Monoclinic KS3 from first principles

This crystal was modelled from KSe3 (C2) by replacing Se by S.

PBEsol: plane-wave DFT (GPAW), gave the structure
HSE06: hybrid DFT (VASP), at the PBEsol geometry
MACE-MPA-0+D3(BJ): machine-learned potential, relaxed for itself

Computing times, on virtual CPUs of a shared AMD EPYC server
Method | k-points | One run
PBEsol (GPAW) | 5×5×4 | 2.4 min on 2 CPUs
r2SCAN (VASP) | 5×5×4 | not given
mBEEF (VASP) | 5×5×4 | not given
B1WC (VASP) | 3×3×2 | not given
HSE06 (VASP) | 3×3×3 | not given
RPA@r2SCAN (VASP) | n/a | not given
MACE-MPA-0+D3(BJ) | n/a | under 1 s on 1 CPU
One run is the wall time to compute the 8-atom cell from scratch, at fixed geometry with those k-points, plus any analysis of its bands, orbitals and charges, which differs between methods. Semilocal runs correct the energies, forces and stresses of HSE06 (VASP) for a coarse k-mesh, and a single run's time leaves them out. The RPA's time for a cell covers about twenty starts of its program, on the primitive cell and several k-meshes, which count as one run.

A machine-learned potential finds that this structure, once disturbed, distorts and gains at least 31 meV per atom. The formation energy's elemental references include the S8 molecule. The HSE06 k-mesh is coarse, which can put its gap about 0.1 eV off.

The crystal is monoclinic (C2). Its primitive cell in POSCAR format:
KS3
1.0
5.9778 -3.0329 1.3715
5.9778 3.0329 1.3715
-1.3696 0 6.1804
K S
2 6
Direct
0.1858 0.0574 0.2582
0.9426 0.8142 0.7418
0.5082 0.7593 0.7233
0.2407 0.4918 0.2767
0.6196 0.5555 0.9966
0.4445 0.3804 0.0034
0.1765 0.0986 0.765
0.9014 0.8235 0.235

Property | Method and value
Band gap (eV) | PBEsol gives 1.68, HSE06 gives 2.74
Formation energy (eV/atom) | PBEsol gives −0.522, MACE-MPA-0+D3(BJ) gives −0.628
Volume per atom (Å³) | PBEsol gives 29.44, MACE-MPA-0+D3(BJ) gives 27.96
Harmonic-mean electron mass (m_e) | PBEsol gives 1.401, HSE06 gives 1.466

In PBEsol the gap is direct; the valence edge is mainly S p; the conduction edge is mainly S p. mBEEF in the program VASP disagrees on the volume per atom, giving 32.20 Å³. Local-orbital LDA in the program SIESTA disagrees on the volume per atom, giving 25.81 Å³.

At 0 K, MACE-MPA-0+D3(BJ) finds a vibration that is very soft or unstable. The RPA's numerical error is about 5 meV per atom in a crystal with a clear gap and 15 in one without, or at times three times that, so it doesn't resolve smaller differences. In RPA@r2SCAN (VASP), at the PBEsol geometry and so with some strain energy, this crystal's formation energy from the elements is −0.673 eV/atom.